Crystal record: ZrNbTiGe2 (Cmmm)

This crystal was derived from Zr2TiSi2 (P4/mbm) by replacing Si by Ge, then replacing 50% of the Zr by Nb in an ordered pattern.

How was it computed?
We optimised the atoms and lattice with plane-wave r2SCAN in VASP, keeping the symmetry. We then ran TPSS (VASP) on the result. For comparison we relaxed it with PBEsol (Quantum ESPRESSO) and the machine-learned potential SevenNet-0.

Computing times, on virtual CPUs of a shared AMD EPYC server
Method | k-points | One run
r2SCAN (VASP) | 5×5×8 | not given
r2SCAN (GPAW) | 5×5×8 | 2.3 min on 8 CPUs
PBEsol (Quantum ESPRESSO) | 5×5×8 | not given
TPSS (VASP) | 5×5×8 | not given
MS1 (VASP) | 5×5×8 | not given
SevenNet-0 | n/a | under 1 s on 1 CPU
PBEsol+DMFT (w2dynamics) | 10×6×6 | not given
One run is the wall time to compute the 10-atom cell from scratch, at fixed geometry with those k-points, plus any analysis of its bands, orbitals and charges, which differs between methods. DMFT's k-points and times are for primitive cells, which can have fewer atoms, and one run covers its bands and all the iterations of its loop.

The density of states is a broadened average over interpolated bands, and can be 20% or more from the value at the Fermi level itself.

Where are the atoms?
The crystal is orthorhombic (Cmmm). Its primitive cell in POSCAR format:
ZrNbTiGe2
1.0
6.8772 -0.0433 0
-0.0433 6.8772 0
0 0 3.6719
Ge Ti Nb Zr
4 2 2 2
Direct
0.3632 0.8632 0.5
0.6368 0.1368 0.5
0.1291 0.3709 0.5
0.8709 0.6291 0.5
0 0 0.5
0.5 0.5 0.5
0.1671 0.6671 0
0.8329 0.3329 0
0.3289 0.1711 0
0.6711 0.8289 0

What is known of its stability?
At 0 K, SevenNet-0 finds no imaginary vibration in a supercell of 80 atoms. Its r2SCAN energy of mixing from Zr2TiGe2 and Nb2TiGe2 in the P4/mbm structure is +6 meV/atom.

What does the calculation predict?
Method | Formation energy (eV/atom) | Volume per atom (Å³) | Bulk modulus (GPa) | Density of states within 0.4 eV of E_F (states/eV per atom)
r2SCAN | −0.728 | 17.37 | n/a | 0.59
PBEsol | −0.737 | 16.96 | n/a | 0.64
SevenNet-0 | −0.671 | 17.87 | 144 | n/a
TPSS | n/a | n/a | n/a | 0.64

It has no band gap in r2SCAN, and the states at the Fermi level are mainly Ti d, Zr d and Nb d. Dynamical mean-field theory (PBEsol+DMFT in w2dynamics; U = 3 eV and J = 0.48 eV on Nb d; U = 3.7 eV and J = 0.57 eV on Ti d) describes the paramagnet at 600 K. Such results depend on U and J. The paramagnet is a Fermi liquid. It has a mass enhancement of 1.1 and no large unscreened d moment.